BaY2Ag3 (P4/mmm)

The starting structure is a calculated one from the Alexandria database (agm005775845).

Method
The geometry is from r2SCAN (our DFT code, 500 eV cutoff) under symmetry constraints. Single-point runs followed with the hybrid HSE06 (our DFT code). Values from PBEsol (our DFT code) and the machine-learned potential PET-OMat-S follow a separate relaxation.

Computing times, on virtual CPUs of a shared Intel Xeon server
Method | k-points | One run
r2SCAN (our DFT code) | 10×10×3 | 77 s on 1 CPU
r2SCAN (VASP) | 10×10×3 | not given
PBEsol (our DFT code) | 10×10×3 | 48 s on 1 CPU
r2SCAN+rVV10 (our DFT code) | 10×10×3 | 58 s on 1 CPU
OFR2 (VASP) | 10×10×3 | not given
HSE06 (our DFT code) | 10×10×3 | 83 s on 6 CPUs
PET-OMat-S | n/a | under 1 s on 1 CPU
One run is the wall time to compute the 6-atom cell from scratch, at fixed geometry with those k-points, plus any analysis of its bands, orbitals and charges, which differs between methods.

HSE06 tends to make a metal's bands too wide and its moments too large, so a GGA is often nearer to measurement. The density of states is a broadened average over interpolated bands, and can be 20% or more from the value at the Fermi level itself.

Structure
The crystal is tetragonal (P4/mmm). Its primitive cell in fractional coordinates:
a, b, c = 3.757, 3.757, 11.323 Å; α, β, γ = 90°, 90°, 90°
Y 0 0 0.3451
Y 0 0 0.6549
Ag 0.5 0.5 0.5
Ag 0.5 0.5 0.2123
Ag 0.5 0.5 0.7877
Ba 0 0 0

Properties
Formation energy (eV/atom): r2SCAN gives −0.284, PBEsol gives −0.286, PET-OMat-S gives −0.286
Volume per atom (Å³): r2SCAN gives 26.64, PBEsol gives 25.53, PET-OMat-S gives 27.21
Bulk modulus (GPa): PBEsol gives 53, PET-OMat-S gives 45
Density of states at E_F (states/eV per atom): r2SCAN gives 0.67, HSE06 gives 0.58, PBEsol gives 0.71
Highest phonon at Γ (cm⁻¹): PBEsol gives 146, PET-OMat-S gives 133

It has no band gap in r2SCAN. It has none in HSE06 either.

Stability
At 0 K, PBEsol finds no imaginary vibration at the zone centre.